Crystal record: MoW3ReS9Te (Cm)

MoW3ReS9Te was built from Mo4ReS9Te (Cm; itself made from MoS2 by substitution) by replacing 75% of the Mo by W in an ordered pattern.

Structure relaxed by r2SCAN+D3(BJ) in a DFT program. Relaxed separately: rVV10 and the hybrid HSE06+D3(BJ).

Computing times, on virtual CPUs of a shared AMD EPYC server
Method | k-points | One run
r2SCAN+D3(BJ) | 9×9×3 | 1.9 min on 4 CPUs
rVV10 | 9×9×3 | 2.4 min on 2 CPUs
r2SCAN | 9×9×3 | 2.3 min on 2 CPUs
HSEsol | 9×9×3 | 2.3 min on 16 CPUs
HSE06+D3(BJ) | 9×9×3 | 2 min on 16 CPUs
One run is the wall time to compute the 15-atom cell from scratch, at fixed geometry with those k-points, plus any analysis of its bands, orbitals and charges, which differs between methods.

r2SCAN+D3(BJ) tends to overstate a metal's moments. The formation energy's elemental references include the S8 molecule. HSE06+D3(BJ): In tests on layered crystals, this functional made a layer's own lattice about 1% too small, and put the layers about 3% too close. The density of states is a broadened average over interpolated bands, and can be 20% or more from the value at the Fermi level itself. The spins were started parallel, and another order may lie lower.

data_MoW3ReS9Te
_symmetry_space_group_name_H-M 'Cm'
_symmetry_Int_Tables_number 8
_cell_length_a 18.048
_cell_length_b 3.235
_cell_length_c 9.734
_cell_angle_alpha 90
_cell_angle_beta 94.25
_cell_angle_gamma 90
loop_
_atom_site_label
_atom_site_fract_x
_atom_site_fract_y
_atom_site_fract_z
S1 0.5295 0 0.1815
S2 0.4014 0 0.9531
S3 0.6027 0 0.5558
S4 0.9287 0 0.3766
S5 0.7999 0 0.1518
S6 0.1294 0 0.9819
S7 0.0003 0 0.7532
S8 0.3323 0 0.5689
S9 0.2002 0 0.3458
Mo1 0.9984 0 0.0013
W1 0.201 0 0.5913
W2 0.3976 0 0.1981
W3 0.5977 0 0.8031
Te1 0.7477 0 0.8035
Re1 0.7972 0 0.3961

Property | r2SCAN+D3(BJ) | rVV10 | HSE06+D3(BJ)
Formation energy (eV/atom) | −0.791 | −0.695 | −0.810
Spin moment per atom (μB) | 0.06 | 0.04 | 0.07
Volume per atom (Å³) | 18.89 | 19.51 | 17.46
Density of states within 0.4 eV of E_F (states/eV per atom) | 0.29 | 0.39 | n/a

It has no band gap in r2SCAN+D3(BJ), and the states at the Fermi level are mainly W d, S p and Re d.